Relaxed structures: Ca3Ag2

Films of Ca3Ag2 with (100) faces were cut to different thicknesses. Each has the bulk's composition, and bare surfaces. The in-plane lattice was held at the bulk's, and all atoms relaxed.

Ca3Ag2 (P4/mbm), relaxed in r2SCAN+SOC:
{"group": "P4/mbm", "cell": {"a": 8.099, "c": 4.389}, "sites": [["Ag", "4g", 0.1255, 0.3745, 0], ["Ca", "2a", 0, 0, 0], ["Ca", "4h", 0.1648, 0.6648, 0.5]]}

The (100) surface of Ca3Ag2 (P4/mbm), 4.0 Å film, relaxed in r2SCAN:
5
Lattice="8.1029 0 0 0 4.3888 0 0 0 15.6415" pbc="T T F"
Ca 4.915 2.194 6.284
Ag 2.876 0 7.185
Ca 0 0 7.821
Ag 5.227 0 8.456
Ca 3.188 2.194 9.358

The (100) surface of Ca3Ag2 (P4/mbm), 4.0 Å film, relaxed in PBEsol:
5
Lattice="8.0213 0 0 0 4.3012 0 0 0 15.6415" pbc="T T F"
Ca 4.929 2.151 6.335
Ag 2.851 0 7.153
Ca 0 0 7.821
Ag 5.171 0 8.489
Ca 3.092 2.151 9.307

The (100) surface of Ca3Ag2 (P4/mbm), 4.0 Å film, relaxed in r2SCAN+SOC:
5
Lattice="8.0991 0 0 0 4.3884 0 0 0 15.6415" pbc="T T F"
Ca 4.908 2.194 6.284
Ag 2.872 0 7.191
Ca 0 0 7.821
Ag 5.227 0 8.45
Ca 3.191 2.194 9.358

The (100) surface of Ca3Ag2 (P4/mbm), 8.0 Å film, relaxed in r2SCAN:
10
Lattice="8.1029 0 0 0 4.3888 0 0 0 19.6521" pbc="T T F"
Ca 5.122 2.194 6.566
Ag 3.041 0 7.084
Ca 0.088 0 7.596
Ag 5.19 0 8.808
Ca 2.764 2.194 9.346
Ca 6.816 2.194 10.306
Ag 1.139 0 10.844
Ca 4.14 0 12.056
Ag 7.093 0 12.568
Ca 1.07 2.194 13.086

The (100) surface of Ca3Ag2 (P4/mbm), 8.0 Å film, relaxed in PBEsol:
10
Lattice="8.0213 0 0 0 4.3012 0 0 0 19.6521" pbc="T T F"
Ca 5.09 2.151 6.605
Ag 3.001 0 7.092
Ca 0.078 0 7.646
Ag 5.133 0 8.831
Ca 2.742 2.151 9.329
Ca 6.752 2.151 10.323
Ag 1.122 0 10.821
Ca 4.088 0 12.007
Ag 7.012 0 12.56
Ca 1.079 2.151 13.048

The (100) surface of Ca3Ag2 (P4/mbm), 8.0 Å film, relaxed in r2SCAN+SOC:
10
Lattice="8.0991 0 0 0 4.3884 0 0 0 19.6521" pbc="T T F"
Ca 5.117 2.194 6.566
Ag 3.04 0 7.086
Ca 0.089 0 7.597
Ag 5.188 0 8.808
Ca 2.763 2.194 9.346
Ca 6.813 2.194 10.306
Ag 1.139 0 10.845
Ca 4.138 0 12.056
Ag 7.09 0 12.566
Ca 1.068 2.194 13.086

The (100) surface of Ca3Ag2 (P4/mbm), 12.0 Å film, relaxed in r2SCAN+SOC:
15
Lattice="8.0991 0 0 0 4.3884 0 0 0 23.6628" pbc="T T F"
Ca 5.048 2.194 6.516
Ag 2.971 0 7.057
Ca 0.002 0 7.605
Ag 5.16 0 8.758
Ca 2.667 2.194 9.261
Ca 6.77 2.194 10.443
Ag 0.977 0 10.794
Ca 4.05 0 11.831
Ag 7.122 0 12.868
Ca 1.329 2.194 13.219
Ca 5.432 2.194 14.402
Ag 2.939 0 14.905
Ca 8.097 0 16.058
Ag 5.128 0 16.606
Ca 3.051 2.194 17.146

The (100) surface of Ca3Ag2 (P4/mbm), 16.0 Å film, relaxed in r2SCAN:
20
Lattice="8.1029 0 0 0 4.3888 0 0 0 27.6735" pbc="T T F"
Ca 5.093 2.194 6.518
Ag 3.008 0 7.051
Ca 0.038 0 7.615
Ag 5.201 0 8.754
Ca 2.712 2.194 9.254
Ca 6.803 2.194 10.433
Ag 1.012 0 10.78
Ca 4.106 0 11.838
Ag 7.113 0 12.827
Ca 1.376 2.194 13.143
Ca 5.428 2.194 14.531
Ag 3.061 0 14.847
Ca 0.055 0 15.836
Ag 5.063 0 16.894
Ca 2.752 2.194 17.241
Ca 6.764 2.194 18.419
Ag 1.15 0 18.92
Ca 4.089 0 20.059
Ag 7.06 0 20.623
Ca 1.042 2.194 21.156

The (100) surface of Ca3Ag2 (P4/mbm), 16.0 Å film, relaxed in PBEsol:
20
Lattice="8.0213 0 0 0 4.3012 0 0 0 27.6735" pbc="T T F"
Ca 5.068 2.151 6.588
Ag 2.975 0 7.094
Ca 0.038 0 7.703
Ag 5.146 0 8.81
Ca 2.7 2.151 9.287
Ca 6.733 2.151 10.48
Ag 1.003 0 10.803
Ca 4.054 0 11.859
Ag 7.028 0 12.841
Ca 1.35 2.151 13.145
Ca 5.36 2.151 14.528
Ag 3.017 0 14.833
Ca 0.044 0 15.815
Ag 5.014 0 16.871
Ca 2.723 2.151 17.194
Ca 6.711 2.151 18.387
Ag 1.135 0 18.863
Ca 4.049 0 19.97
Ag 6.986 0 20.58
Ca 1.057 2.151 21.086

The (100) surface of Ca3Ag2 (P4/mbm), 16.0 Å film, relaxed in r2SCAN+SOC:
20
Lattice="8.0991 0 0 0 4.3884 0 0 0 27.6735" pbc="T T F"
Ca 5.089 2.194 6.516
Ag 3.007 0 7.051
Ca 0.039 0 7.613
Ag 5.199 0 8.753
Ca 2.711 2.194 9.253
Ca 6.801 2.194 10.432
Ag 1.011 0 10.781
Ca 4.104 0 11.838
Ag 7.111 0 12.826
Ca 1.375 2.194 13.143
Ca 5.424 2.194 14.53
Ag 3.061 0 14.848
Ca 0.054 0 15.836
Ag 5.061 0 16.893
Ca 2.752 2.194 17.242
Ca 6.76 2.194 18.42
Ag 1.149 0 18.92
Ca 4.088 0 20.06
Ag 7.057 0 20.623
Ca 1.039 2.194 21.157
